Relaxed structures: GeSi2O6

A uniaxial stress strained GeSi2O6 along [100]. Positive strain is tensile. Indices refer to the conventional cell of the ordered crystal (C2). On the hexagonal axes of the simpler crystal in which Si and Ge aren't told apart, [100] is of the type <10-10>. The atoms and the rest of the lattice relaxed, so that the only stress is the imposed one.

GeSi2O6 (C2), +1% uniaxial strain along [100], relaxed in PBE:
{"group": "C2", "cell": {"a": 8.894, "b": 4.992, "c": 5.56, "beta": 90.55}, "sites": [["Ge", "2a", 0, 0.5303, 0], ["O", "4c", 0.0711, 0.3266, 0.77], ["O", "4c", 0.1406, 0.7394, 0.1196], ["O", "4c", 0.2142, 0.9347, 0.5519], ["Si", "4c", 0.2336, 0.2341, 0.6637]]}

GeSi2O6 (C2), +2% uniaxial strain along [100], relaxed in PBE:
{"group": "C2", "cell": {"a": 8.982, "b": 4.985, "c": 5.547, "beta": 90.43}, "sites": [["Ge", "2a", 0, 0.5311, 0], ["O", "4c", 0.0741, 0.3264, 0.7729], ["O", "4c", 0.1384, 0.7405, 0.1223], ["O", "4c", 0.2152, 0.9335, 0.554], ["Si", "4c", 0.2347, 0.2341, 0.6644]]}

GeSi2O6 (C2), +3% uniaxial strain along [100], relaxed in PBE:
{"group": "C2", "cell": {"a": 9.07, "b": 4.978, "c": 5.533, "beta": 90.3}, "sites": [["Ge", "2a", 0, 0.5319, 0], ["O", "4c", 0.0773, 0.3261, 0.776], ["O", "4c", 0.1361, 0.7416, 0.1252], ["O", "4c", 0.2163, 0.9323, 0.5562], ["Si", "4c", 0.2359, 0.2341, 0.6651]]}

GeSi2O6 (C2), +3% uniaxial strain along [100], other dimensions held, relaxed in PBE:
{"group": "C2", "cell": {"a": 9.07, "b": 4.999, "c": 5.573, "beta": 90.68}, "sites": [["Ge", "2a", 0, 0.5279, 0], ["O", "4c", 0.0776, 0.3244, 0.7773], ["O", "4c", 0.136, 0.7374, 0.1255], ["O", "4c", 0.2161, 0.9385, 0.5501], ["Si", "4c", 0.236, 0.2358, 0.665]]}
